Orthorhombic MnFe6Al5 from first principles

The starting structure is a calculated one from the Alexandria database (agm006115161).

PBEsol: plane-wave DFT (our DFT code), gave the structure
HSE06: hybrid DFT (our DFT code), at the PBEsol geometry
SevenNet-l3i5: machine-learned potential, relaxed for itself
r2SCAN: meta-GGA DFT (our DFT code), relaxed for itself

Computing times, on virtual CPUs of a shared AMD EPYC server
Method | k-points | One run
PBEsol (our DFT code) | 8×8×6 | 2.2 min on 1 CPU
r2SCAN (our DFT code) | 8×8×6 | 76 s on 2 CPUs
SCAN+rVV10 (VASP) | 8×8×6 | not given
HSE06 (our DFT code) | 8×8×6 | 1.8 min on 16 CPUs
SevenNet-l3i5 | n/a | under 1 s on 1 CPU
PBEsol+DMFT (w2dynamics) | 10×6×10 | not given
One run is the wall time to compute the 12-atom cell from scratch, at fixed geometry with those k-points, plus any analysis of its bands, orbitals and charges, which differs between methods. DMFT's k-points and times are for primitive cells, which can have fewer atoms, and one run covers its bands and all the iterations of its loop.

The formation energy's elemental references include antiferromagnetic fcc Mn. HSE06 tends to make a metal's bands too wide and its moments too large, so a GGA is often nearer to measurement. The density of states is a broadened average over interpolated bands, and can be 20% or more from the value at the Fermi level itself. The spins were started parallel, and another order may lie lower.

The crystal is orthorhombic (Cmmm). Its primitive cell in extended XYZ format, in Å:
12
Lattice="1.9998 -5.9971 0 1.9998 5.9971 0 0 0 5.6468" pbc="T T T"
Al 0 0 2.823
Al 2 -1.985 0
Al 2 1.985 0
Al 2 -1.994 2.823
Al 2 1.994 2.823
Mn 0 0 0
Fe 2 0 1.384
Fe 2 0 4.263
Fe 2 -4.019 1.394
Fe 2 4.019 4.253
Fe 2 4.019 1.394
Fe 2 -4.019 4.253

Property | PBEsol | HSE06 | SevenNet-l3i5 | r2SCAN
Formation energy (eV/atom) | −0.303 | n/a | −0.322 | n/a
Spin moment per atom (μB) | 0.37 | 1.42 | n/a | 1.33
Volume per atom (Å³) | 11.29 | n/a | 11.78 | n/a
Bulk modulus (GPa) | 196 | n/a | 202 | n/a
Density of states within 0.4 eV of E_F (states/eV per atom) | 1.20 | 0.31 | n/a | 0.67
Shear modulus (GPa) | 119 | n/a | 85 | n/a

It has no band gap in PBEsol, and the states at the Fermi level are mainly Fe d. It has none in HSE06 either. PBEsol in the program GPAW has no result, as it didn't converge within the allowed steps. Dynamical mean-field theory (PBEsol+DMFT in w2dynamics; U = 6.6 eV and J = 0.82 eV on Fe d; U = 6 eV and J = 0.76 eV on Mn d) describes the paramagnet at 600 K. Such results depend on U and J. The paramagnet is a metal whose quasiparticles are damped, so its mass enhancement is rough. It has a mass enhancement of 2.4 and unscreened d moments of up to 2.3 μB.

At 0 K, PBEsol finds no imaginary vibration at the zone centre, though r2SCAN finds it unstable, with imaginary vibration at the zone centre (down to 52i cm⁻¹).